Relaxed structures: Hf2TiNbSi8

One point defect at a time was put into Hf2TiNbSi8: Si vacancy (next to 2 Hf, 9 Si and 3 Ti); Hf-on-Si antisite (next to 3 Hf, 1 Nb, 9 Si and 1 Ti); Nb-on-Hf antisite. The perfect cell has 36 atoms. Its lattice was held, and the atoms relaxed.

A neutral Si vacancy (next to 2 Hf, 9 Si and 3 Ti) in Hf2TiNbSi8 (C222), 36-atom cell, relaxed in r2SCAN:
35
Lattice="0 -8.4525 0 -7.3915 4.2263 0 0 0 -8.713" pbc="T T T"
Si -2.461 -2.865 -8.687
Si 0 -1.292 -8.686
Nb -2.488 0.035 -8.711
Hf -1.229 -6.308 -6.54
Si -3.659 -5.012 -6.525
Si -6.187 -3.368 -6.513
Si -1.202 -3.394 -6.523
Hf -3.723 -2.149 -6.487
Si -6.112 -0.779 -6.502
Si -1.26 -0.765 -6.519
Si -3.739 0.855 -6.497
Hf -6.126 2.223 -6.479
Ti -2.34 -4.195 -4.361
Si -4.928 -4.073 -4.356
Si -7.331 -1.307 -4.375
Ti -4.928 0.033 -4.356
Ti -0.124 0.031 -4.352
Si -2.522 1.372 -4.376
Si -2.524 -1.307 -4.338
Si -7.333 1.372 -4.337
Si -1.262 -7.62 -2.19
Hf -3.73 -6.23 -2.234
Si -1.204 -4.991 -2.194
Si -3.668 -3.368 -2.2
Hf -6.132 -2.149 -2.226
Hf -1.234 -2.081 -2.173
Si -3.743 -0.779 -2.211
Si -6.116 0.855 -2.216
Si -6.196 3.44 -2.188
Si -0.003 -7.091 -0.026
Si -2.464 -5.518 -0.027
Nb -4.928 -4.19 0
Si -4.928 -1.316 0
Nb -7.368 0.035 -0.002
Si -4.928 1.386 0

A neutral Si vacancy (next to 2 Hf, 9 Si and 3 Ti) in Hf2TiNbSi8 (C222), 36-atom cell, relaxed in PBEsol:
35
Lattice="0 -8.3862 0 -7.3542 4.1931 0 0 0 -8.6948" pbc="T T T"
Si -2.445 -2.837 -8.663
Nb -2.472 0.025 -8.689
Si -7.346 2.885 -8.661
Hf -1.22 -6.272 -6.535
Si -3.626 -4.964 -6.52
Si -6.16 -3.369 -6.499
Si -1.195 -3.398 -6.503
Hf -3.701 -2.129 -6.478
Si -1.245 -0.752 -6.498
Si -6.088 -0.749 -6.496
Si -3.712 0.811 -6.483
Hf -6.082 2.195 -6.449
Ti -2.345 -4.176 -4.357
Si -7.3 -1.33 -4.372
Si -2.511 1.369 -4.379
Si -4.903 -3.703 -4.347
Si -2.505 -1.33 -4.323
Ti -4.903 0.004 -4.347
Ti -0.107 0.018 -4.338
Si -7.294 1.369 -4.316
Si -1.257 -7.591 -2.192
Hf -3.723 -6.191 -2.246
Si -1.206 -4.945 -2.197
Si -3.646 -3.369 -2.195
Hf -6.105 -2.129 -2.216
Hf -1.232 -2.079 -2.16
Si -3.717 -0.749 -2.199
Si -6.094 0.811 -2.212
Si -6.179 3.422 -2.175
Si -0.006 -7.03 -0.032
Si -2.46 -5.501 -0.034
Nb -4.903 -4.163 0
Si -4.903 -1.324 0
Nb -7.334 0.025 -0.005
Si -4.903 1.382 0

A neutral Hf-on-Si antisite (next to 3 Hf, 1 Nb, 9 Si and 1 Ti) in Hf2TiNbSi8 (C222), 36-atom cell, relaxed in r2SCAN:
36
Lattice="0 -8.4525 0 -7.3915 4.2263 0 0 0 -8.713" pbc="T T T"
Si -4.934 -1.388 -8.689
Nb -2.472 -0.013 -8.701
Si -7.333 2.947 -8.661
Hf -1.298 -6.306 -6.558
Si -3.712 -5.01 -6.587
Hf -6.146 -3.63 -6.489
Si -1.275 -3.452 -6.526
Hf -3.621 -2.065 -6.518
Si -6.153 -0.844 -6.531
Si -1.192 -0.772 -6.46
Si -3.68 0.789 -6.51
Hf -6.164 1.914 -6.531
Si -5.009 -5.468 -4.406
Ti -2.467 -4.247 -4.373
Si -7.382 -1.4 -4.384
Ti -4.94 0.026 -4.359
Si -2.471 1.296 -4.35
Si -0.042 -2.951 -4.321
Si -4.864 -2.832 -4.291
Si -2.473 -1.298 -4.305
Ti -0.086 -0.009 -4.215
Hf -3.713 -6.296 -2.229
Si -1.234 -4.981 -2.221
Si -3.653 -3.407 -2.247
Hf -6.16 -2.085 -2.173
Si -3.72 -0.751 -2.171
Si -6.146 0.795 -2.195
Si -6.178 3.49 -2.199
Si -1.241 -7.632 -2.14
Hf -1.214 -2.072 -2.145
Si -2.454 -5.543 -0.057
Nb -4.853 -4.234 -0.137
Si -0.027 -7.083 -0.035
Si -2.457 -2.908 -0.006
Nb -7.388 0.022 -0.006
Si -4.893 1.325 -0.039

A neutral Hf-on-Si antisite (next to 3 Hf, 1 Nb, 9 Si and 1 Ti) in Hf2TiNbSi8 (C222), 36-atom cell, relaxed in PBEsol:
36
Lattice="0 -8.3862 0 -7.3542 4.1931 0 0 0 -8.6948" pbc="T T T"
Si -4.905 -1.383 -8.672
Nb -2.458 -0.012 -8.683
Si -7.301 2.908 -8.646
Si -3.687 -4.96 -6.57
Hf -1.287 -6.259 -6.546
Hf -6.116 -3.6 -6.473
Si -1.266 -3.439 -6.511
Hf -3.609 -2.054 -6.502
Si -6.121 -0.827 -6.515
Si -3.665 0.767 -6.496
Hf -6.133 1.908 -6.518
Si -1.193 -0.758 -6.448
Si -4.978 -5.448 -4.393
Ti -2.457 -4.213 -4.364
Si -7.349 -1.397 -4.373
Si -0.041 -2.908 -4.315
Si -4.846 -2.797 -4.282
Si -2.458 -1.308 -4.297
Ti -4.916 0.025 -4.35
Si -2.46 1.304 -4.344
Ti -0.081 -0.008 -4.215
Hf -3.693 -6.25 -2.223
Si -1.23 -4.927 -2.218
Si -3.635 -3.395 -2.24
Hf -6.129 -2.066 -2.168
Si -3.7 -0.731 -2.17
Si -6.116 0.778 -2.192
Si -6.146 3.475 -2.195
Si -1.234 -7.584 -2.141
Hf -1.209 -2.057 -2.141
Si -2.443 -5.515 -0.056
Nb -4.833 -4.198 -0.129
Si -0.02 -7.019 -0.033
Si -2.444 -2.872 -0.004
Nb -7.35 0.019 -0.006
Si -4.869 1.326 -0.036

A neutral Nb-on-Hf antisite in Hf2TiNbSi8 (C222), 36-atom cell, relaxed in r2SCAN:
36
Lattice="0 -8.4525 0 -7.3915 4.2263 0 0 0 -8.713" pbc="T T T"
Si -2.461 -5.558 -8.71
Nb -4.929 -4.232 -8.709
Si -2.467 -2.895 -8.71
Nb -7.39 0.006 -8.709
Hf -1.222 -6.338 -6.535
Si -3.675 -5.019 -6.508
Si -6.174 -3.44 -6.516
Si -1.252 -3.434 -6.508
Hf -3.705 -2.114 -6.535
Si -6.146 -0.786 -6.516
Si -1.224 -0.789 -6.529
Si -3.704 0.789 -6.529
Hf -6.16 2.113 -6.537
Si -4.93 -5.53 -4.359
Si -2.472 -1.314 -4.361
Ti -4.928 0.005 -4.357
Ti 0 -0.005 -4.357
Si -7.389 1.304 -4.359
Si -2.456 1.314 -4.361
Ti -2.464 -4.226 -4.342
Si -4.936 -2.92 -4.329
Si -7.384 -1.306 -4.329
Si -1.201 -7.661 -2.202
Hf -3.694 -6.339 -2.181
Si -1.229 -5.019 -2.187
Si -3.698 -3.433 -2.187
Nb -6.16 -2.113 -2.18
Hf -1.234 -2.113 -2.181
Si -3.727 -0.792 -2.202
Si -6.147 0.754 -2.193
Si -6.172 3.472 -2.193
Si -7.381 -2.9 -0.027
Si -4.939 -1.327 -0.027
Si 0 -1.321 -0.001
Nb -2.464 0 -0.015
Si -4.927 1.321 -0.001

A neutral Nb-on-Hf antisite in Hf2TiNbSi8 (C222), 36-atom cell, relaxed in PBEsol:
36
Lattice="0 -8.3862 0 -7.3542 4.1931 0 0 0 -8.6948" pbc="T T T"
Si -2.449 -5.527 -8.691
Nb -4.904 -4.198 -8.691
Si -2.454 -2.859 -8.691
Nb -7.353 0.005 -8.691
Hf -1.216 -6.289 -6.521
Si -3.657 -4.964 -6.493
Si -6.142 -3.43 -6.5
Si -1.246 -3.422 -6.493
Hf -3.687 -2.097 -6.521
Si -6.115 -0.764 -6.5
Si -1.216 -0.768 -6.513
Si -3.686 0.768 -6.513
Hf -6.128 2.097 -6.523
Si -2.457 -1.322 -4.352
Si -2.445 1.322 -4.352
Si -4.905 -5.506 -4.35
Ti -2.451 -4.193 -4.334
Si -4.909 -2.877 -4.321
Si -7.348 -1.316 -4.321
Ti -4.902 0.005 -4.348
Ti 0 -0.005 -4.348
Si -7.352 1.312 -4.35
Si -1.196 -7.614 -2.198
Hf -3.675 -6.29 -2.176
Si -1.225 -4.965 -2.184
Si -3.678 -3.421 -2.184
Nb -6.128 -2.097 -2.175
Hf -1.227 -2.097 -2.176
Si -3.707 -0.772 -2.198
Si -6.116 0.734 -2.191
Si -6.141 3.459 -2.191
Si -7.345 -2.862 -0.027
Si -4.912 -1.331 -0.027
Si 0 -1.324 0
Nb -2.451 0 -0.015
Si -4.903 1.324 0
